Relaxed structures: CoPt7Ni6

In CoPt7Ni6, one Pt atom in 21 (site 1 of 4) was replaced by Cu or Pd. All runs used one cell of 42 atoms, in which the atoms and the lattice relaxed.

CoPt7Ni6 (C2/m), spin-polarized, relaxed in r2SCAN:
{"group": "C2/m", "cell": {"a": 8.147, "b": 3.83, "c": 12.027, "beta": 100.74}, "sites": [["Co", "2c", 0, 0, 0.5], ["Ni", "4i", 0.0697, 0.5, 0.3577], ["Ni", "4i", 0.1424, 0, 0.2144], ["Ni", "4i", 0.2136, 0.5, 0.0706], ["Pt", "2a", 0, 0, 0], ["Pt", "4i", 0.0709, 0.5, 0.8567], ["Pt", "4i", 0.1439, 0, 0.7145], ["Pt", "4i", 0.2151, 0.5, 0.5716]]}

CoPt7Ni6 (C2/m), spin-polarized, relaxed in PBEsol:
{"group": "C2/m", "cell": {"a": 8.112, "b": 3.789, "c": 11.911, "beta": 100.35}, "sites": [["Co", "2c", 0, 0, 0.5], ["Ni", "4i", 0.0694, 0.5, 0.3584], ["Ni", "4i", 0.1423, 0, 0.2143], ["Ni", "4i", 0.2139, 0.5, 0.0704], ["Pt", "2a", 0, 0, 0], ["Pt", "4i", 0.0714, 0.5, 0.8566], ["Pt", "4i", 0.1444, 0, 0.7144], ["Pt", "4i", 0.2148, 0.5, 0.5714]]}

Cu substituting for Pt (site 1 of 4) in CoPt7Ni6 (C2/m), 1 in 21, spin-polarized, relaxed in r2SCAN:
{"group": "C2/m", "cell": {"a": 8.159, "b": 11.447, "c": 11.987, "beta": 100.44}, "sites": [["Co", "2c", 0, 0, 0.5], ["Co", "4h", 0, 0.3328, 0.5], ["Cu", "2a", 0, 0, 0], ["Ni", "4i", 0.0702, 0.5, 0.3567], ["Ni", "4i", 0.143, 0, 0.2129], ["Ni", "4i", 0.2167, 0.5, 0.0696], ["Ni", "8j", 0.071, 0.1665, 0.3576], ["Ni", "8j", 0.1436, 0.3331, 0.2127], ["Ni", "8j", 0.2129, 0.1657, 0.0691], ["Pt", "4g", 0, 0.332, 0], ["Pt", "4i", 0.0752, 0.5, 0.8588], ["Pt", "4i", 0.1425, 0, 0.7161], ["Pt", "4i", 0.2131, 0.5, 0.5707], ["Pt", "8j", 0.0675, 0.1641, 0.8584], ["Pt", "8j", 0.1431, 0.3334, 0.715], ["Pt", "8j", 0.215, 0.1666, 0.5726]]}

Cu substituting for Pt (site 1 of 4) in CoPt7Ni6 (C2/m), 1 in 21, spin-polarized, relaxed in PBEsol:
{"group": "C2/m", "cell": {"a": 8.112, "b": 11.328, "c": 11.867, "beta": 100.13}, "sites": [["Co", "2c", 0, 0, 0.5], ["Co", "4h", 0, 0.333, 0.5], ["Cu", "2a", 0, 0, 0], ["Ni", "4i", 0.0702, 0.5, 0.3582], ["Ni", "4i", 0.1425, 0, 0.2114], ["Ni", "4i", 0.2159, 0.5, 0.0689], ["Ni", "8j", 0.0699, 0.1666, 0.3576], ["Ni", "8j", 0.1431, 0.3329, 0.2132], ["Ni", "8j", 0.2135, 0.1656, 0.0699], ["Pt", "4g", 0, 0.3329, 0], ["Pt", "4i", 0.0712, 0.5, 0.8568], ["Pt", "4i", 0.1433, 0, 0.7153], ["Pt", "4i", 0.2143, 0.5, 0.5722], ["Pt", "8j", 0.0695, 0.1638, 0.8594], ["Pt", "8j", 0.1438, 0.3328, 0.7153], ["Pt", "8j", 0.2145, 0.1665, 0.5715]]}

Pd substituting for Pt (site 1 of 4) in CoPt7Ni6 (C2/m), 1 in 21, spin-polarized, relaxed in r2SCAN:
{"group": "C2/m", "cell": {"a": 8.153, "b": 11.487, "c": 12.024, "beta": 100.66}, "sites": [["Co", "2c", 0, 0, 0.5], ["Co", "4h", 0, 0.3331, 0.5], ["Ni", "4i", 0.0699, 0.5, 0.3573], ["Ni", "4i", 0.1421, 0, 0.2155], ["Ni", "4i", 0.2136, 0.5, 0.0713], ["Ni", "8j", 0.0698, 0.1668, 0.3579], ["Ni", "8j", 0.1427, 0.3337, 0.2138], ["Ni", "8j", 0.2139, 0.1676, 0.07], ["Pd", "2a", 0, 0, 0], ["Pt", "4g", 0, 0.3325, 0], ["Pt", "4i", 0.0767, 0.5, 0.8589], ["Pt", "4i", 0.1445, 0, 0.7155], ["Pt", "4i", 0.2144, 0.5, 0.5711], ["Pt", "8j", 0.0688, 0.1666, 0.8558], ["Pt", "8j", 0.1435, 0.3339, 0.7141], ["Pt", "8j", 0.2152, 0.1666, 0.5719]]}

Pd substituting for Pt (site 1 of 4) in CoPt7Ni6 (C2/m), 1 in 21, spin-polarized, relaxed in PBEsol:
{"group": "C2/m", "cell": {"a": 8.111, "b": 11.364, "c": 11.906, "beta": 100.34}, "sites": [["Co", "2c", 0, 0, 0.5], ["Co", "4h", 0, 0.3332, 0.5], ["Ni", "4i", 0.0694, 0.5, 0.3581], ["Ni", "4i", 0.1418, 0, 0.2146], ["Ni", "4i", 0.2133, 0.5, 0.0711], ["Ni", "8j", 0.0694, 0.1666, 0.3585], ["Ni", "8j", 0.1421, 0.3336, 0.2141], ["Ni", "8j", 0.2139, 0.1673, 0.0703], ["Pd", "2a", 0, 0, 0], ["Pt", "4g", 0, 0.333, 0], ["Pt", "4i", 0.0734, 0.5, 0.8573], ["Pt", "4i", 0.1441, 0, 0.7146], ["Pt", "4i", 0.2145, 0.5, 0.5714], ["Pt", "8j", 0.0711, 0.1664, 0.8568], ["Pt", "8j", 0.1446, 0.3333, 0.7145], ["Pt", "8j", 0.2149, 0.1666, 0.5715]]}
